Sc3InSe3S3 (R3)

Sc3InSe3S3 was derived from Sc3InS6 (R3) by making a 1 + 1 superlattice of S and Se (0001) planes.

VASP relaxed the cell in HSE06, with PBE PAW potentials (S, Sc_sv, Se, In_d), a 450 eV cutoff, Gaussian smearing of 0.02 eV, 25% exact exchange screened at 0.2 1/Å, and energies, forces and stresses corrected to twice the k-points along each axis by r2SCAN's change. A copy was also relaxed with r2SCAN (VASP) and the machine-learned potential PET-OMat-S.

Computing times, on virtual CPUs of a shared AMD EPYC server
Method | k-points | One run
HSE06 (VASP) | 2×2×2 | not given
r2SCAN (VASP) | 5×5×5 | not given
MGGAC (VASP) | 5×5×5 | not given
rSCAN (GPAW) | 5×5×5 | 28 min on 2 CPUs
Hartree-Fock (VASP) | 3×3×3 | not given
PET-OMat-S | n/a | under 1 s on 1 CPU
One run is the wall time to compute the 10-atom cell from scratch, at fixed geometry with those k-points, plus any analysis of its bands, orbitals and charges, which differs between methods. Semilocal runs correct the energies, forces and stresses of HSE06 (VASP) for a coarse k-mesh, and a single run's time leaves them out.

The formation energy's elemental references include the S8 molecule. The HSE06 k-mesh is coarse, which can put its gap about 0.1 eV off.

The crystal is trigonal (R3). Its primitive cell in POSCAR format:
Sc3InSe3S3
1.0
6.6351 0 0
-3.3175 5.7462 0
0 -3.8308 6.026
Se S Sc In
3 3 3 1
Direct
0.9075 0.5076 0.7917
0.2841 0.1916 0.7917
0.6 0.8841 0.7917
0.7906 0.8959 0.2948
0.399 0.1896 0.2948
0.1052 0.5042 0.2948
0.0056 0.0113 0.0169
0.1916 0.3831 0.5747
0.4999 0.9997 0.4996
0.7031 0.4061 0.1092

Property | Method and value
Band gap (eV) | HSE06 gives 1.99, r2SCAN gives 1.43
Formation energy (eV/atom) | HSE06 gives −1.635, r2SCAN gives −1.687, PET-OMat-S gives −1.425
Volume per atom (Å³) | HSE06 gives 22.97, r2SCAN gives 23.11, PET-OMat-S gives 23.40
Bulk modulus (GPa) | PET-OMat-S gives 69

In HSE06 the gap is indirect; the valence edge is mainly Se p. Hartree-Fock typically makes a semiconductor's gap 5.9 eV too wide. Hartree-Fock in the program VASP disagrees on the band gap, giving 8.24 eV.

At 0 K, PET-OMat-S finds no imaginary vibration in a supercell of 80 atoms.